Relaxed structures: VMnGa

Films of VMnGa were cut with (100) or (110) faces. Each has the bulk's composition, and bare surfaces. The in-plane lattice was held at the bulk's, and all atoms relaxed.

The (100) surface of VMnGa (I4mm), 11.8 Å film, spin-polarized, relaxed in PBEsol (doubtful):
24
Lattice="8.4282 0 0 0 2.9616 0 0 0 23.3651" pbc="T T F"
Ga 6.911 1.481 6.351
Mn 1.112 1.481 6.515
V 4.367 1.481 6.602
Ga 2.626 0 7.911
Mn 5.376 0 7.892
V 8.39 0 7.959
V 4.161 1.481 9.442
Mn 1.157 1.481 9.493
Ga 6.836 1.481 9.468
Mn 5.346 0 10.922
V 8.414 0 10.944
Ga 2.629 0 10.95
Mn 1.132 1.481 12.443
V 4.2 1.481 12.421
Ga 6.843 1.481 12.415
Ga 2.622 0 13.897
Mn 5.371 0 13.873
V 8.375 0 13.923
V 4.176 1.481 15.406
Mn 1.162 1.481 15.473
Ga 6.84 1.481 15.454
V 0.153 0 16.763
Mn 5.326 0 16.85
Ga 2.697 0 17.014

The (100) surface of VMnGa (I4mm), 11.8 Å film, spin-polarized, relaxed in r2SCAN (doubtful):
24
Lattice="8.5196 0 0 0 2.9667 0 0 0 23.3651" pbc="T T F"
Mn 1.227 1.483 5.889
Ga 6.957 1.483 5.871
V 4.237 1.483 5.993
Ga 2.683 0 7.498
Mn 5.47 0 7.54
V 8.433 0 7.535
Mn 1.258 1.483 9.183
V 4.148 1.483 9.22
Ga 6.949 1.483 9.173
Mn 5.478 0 10.838
V 8.432 0 10.848
Ga 2.674 0 10.878
Mn 1.218 1.483 12.527
V 4.173 1.483 12.517
Ga 6.934 1.483 12.487
V 8.408 0 14.145
Ga 2.689 0 14.192
Mn 5.518 0 14.182
Mn 1.21 1.483 15.825
V 4.173 1.483 15.83
Ga 6.943 1.483 15.867
V 8.496 0 17.372
Ga 2.698 0 17.494
Mn 5.487 0 17.476

The (110) surface of VMnGa (I4mm), 12.6 Å film, relaxed in PBEsol:
18
Lattice="4.7057 0 0 -1.8639 3.7507 0 0 0 23.4704" pbc="T T F"
Ga 1.421 0.706 6.198
V 3.746 1.861 6.537
Mn 1.808 3.237 6.677
V 0.007 0.004 8.513
Mn 2.771 1.377 8.58
Ga 0.477 2.576 8.615
Ga 1.399 0.695 10.674
V 3.763 1.87 10.699
Mn 1.804 3.235 10.705
Mn 2.736 1.359 12.766
Ga 0.467 2.57 12.797
V 2.831 3.745 12.771
Ga 1.409 0.7 14.856
Mn 1.839 3.252 14.89
V -0.925 1.879 14.957
Mn 2.74 1.362 16.794
V 2.814 3.737 16.934
Ga 0.489 2.582 17.272

The (110) surface of VMnGa (I4mm), 12.6 Å film, relaxed in r2SCAN:
18
Lattice="4.7483 0.0171 0 -1.8671 3.7572 0 0 0 23.4704" pbc="T T F"
Ga 1.442 0.717 6.197
V 3.781 1.879 6.519
Mn 1.838 3.256 6.663
V 2.88 3.774 8.5
Mn 2.803 1.393 8.575
Ga 0.494 2.588 8.608
Ga 1.42 0.706 10.667
V 3.801 1.889 10.706
Mn 1.831 3.252 10.705
Mn 2.764 1.374 12.766
Ga 0.486 2.584 12.803
V 2.868 3.768 12.765
Ga 1.427 0.709 14.862
Mn 1.869 3.271 14.896
V 3.813 1.895 14.971
Mn 2.771 1.377 16.808
V 2.848 3.758 16.952
Ga 0.509 2.595 17.274
